Relaxed structures: WMoGeSi3

In WMoGeSi3, every Mo atom was replaced by V, Nb or Ta. Each began in the structure of WMoGeSi3, and the atoms and the lattice relaxed within its symmetry.

WMoGeSi3 (Cm), relaxed in SOGGA11 (VASP):
{"group": "Cm", "cell": {"a": 8.603, "b": 3.277, "c": 6.558, "beta": 112.31}, "sites": [["Ge", "2a", 0.1654, 0.5, 0.3352], ["Mo", "2a", 0.4998, 0.5, 0.5042], ["Si", "2a", 0.162, 0.5, 0.8286], ["Si", "2a", 0.3367, 0, 0.1633], ["Si", "2a", 0.3388, 0, 0.6737], ["W", "2a", 0.4972, 0.5, 0.9951]]}

WMoGeSi3 (Cm), relaxed in HSE06 (our DFT code):
{"group": "Cm", "cell": {"a": 8.515, "b": 3.228, "c": 6.457, "beta": 112.22}, "sites": [["Ge", "2a", 0.1658, 0.5, 0.3351], ["Mo", "2a", 0.4995, 0.5, 0.5029], ["Si", "2a", 0.163, 0.5, 0.8295], ["Si", "2a", 0.3361, 0, 0.1631], ["Si", "2a", 0.3379, 0, 0.6734], ["W", "2a", 0.4977, 0.5, 0.9961]]}

WVGeSi3 (Cm), relaxed in SOGGA11 (VASP):
{"group": "Cm", "cell": {"a": 8.608, "b": 3.274, "c": 6.53, "beta": 112.04}, "sites": [["Ge", "2a", 0.1668, 0.5, 0.3387], ["Si", "2a", 0.1618, 0.5, 0.8278], ["Si", "2a", 0.3365, 0, 0.1639], ["Si", "2a", 0.3381, 0, 0.6727], ["V", "2a", 0.4994, 0.5, 0.5029], ["W", "2a", 0.4974, 0.5, 0.994]]}

WVGeSi3 (Cm), relaxed in HSE06 (our DFT code):
{"group": "Cm", "cell": {"a": 8.47, "b": 3.2, "c": 6.368, "beta": 111.92}, "sites": [["Ge", "2a", 0.1667, 0.5, 0.3415], ["Si", "2a", 0.1624, 0.5, 0.8239], ["Si", "2a", 0.3363, 0, 0.1682], ["Si", "2a", 0.3375, 0, 0.6684], ["V", "2a", 0.499, 0.5, 0.5023], ["W", "2a", 0.4981, 0.5, 0.9956]]}

WNbGeSi3 (Cm), relaxed in SOGGA11 (VASP):
{"group": "Cm", "cell": {"a": 8.768, "b": 3.313, "c": 6.639, "beta": 112.01}, "sites": [["Ge", "2a", 0.1662, 0.5, 0.3308], ["Nb", "2a", 0.4995, 0.5, 0.5031], ["Si", "2a", 0.1628, 0.5, 0.8338], ["Si", "2a", 0.3363, 0, 0.1593], ["Si", "2a", 0.338, 0, 0.6787], ["W", "2a", 0.4972, 0.5, 0.9942]]}

WNbGeSi3 (Cm), relaxed in HSE06 (our DFT code):
{"group": "Cm", "cell": {"a": 8.683, "b": 3.258, "c": 6.535, "beta": 111.89}, "sites": [["Ge", "2a", 0.1671, 0.5, 0.331], ["Nb", "2a", 0.4992, 0.5, 0.5022], ["Si", "2a", 0.1647, 0.5, 0.835], ["Si", "2a", 0.3348, 0, 0.1583], ["Si", "2a", 0.3363, 0, 0.6781], ["W", "2a", 0.4979, 0.5, 0.9955]]}

WTaGeSi3 (Cm), relaxed in SOGGA11 (VASP):
{"group": "Cm", "cell": {"a": 8.777, "b": 3.321, "c": 6.657, "beta": 112.08}, "sites": [["Ge", "2a", 0.1662, 0.5, 0.3293], ["Si", "2a", 0.1633, 0.5, 0.8356], ["Si", "2a", 0.3362, 0, 0.1582], ["Si", "2a", 0.3374, 0, 0.6795], ["Ta", "2a", 0.4996, 0.5, 0.5034], ["W", "2a", 0.4972, 0.5, 0.994]]}

WTaGeSi3 (Cm), relaxed in HSE06 (our DFT code):
{"group": "Cm", "cell": {"a": 8.675, "b": 3.261, "c": 6.532, "beta": 111.95}, "sites": [["Ge", "2a", 0.1673, 0.5, 0.3305], ["Si", "2a", 0.165, 0.5, 0.8357], ["Si", "2a", 0.3348, 0, 0.1581], ["Si", "2a", 0.3357, 0, 0.6779], ["Ta", "2a", 0.4993, 0.5, 0.5024], ["W", "2a", 0.498, 0.5, 0.9954]]}
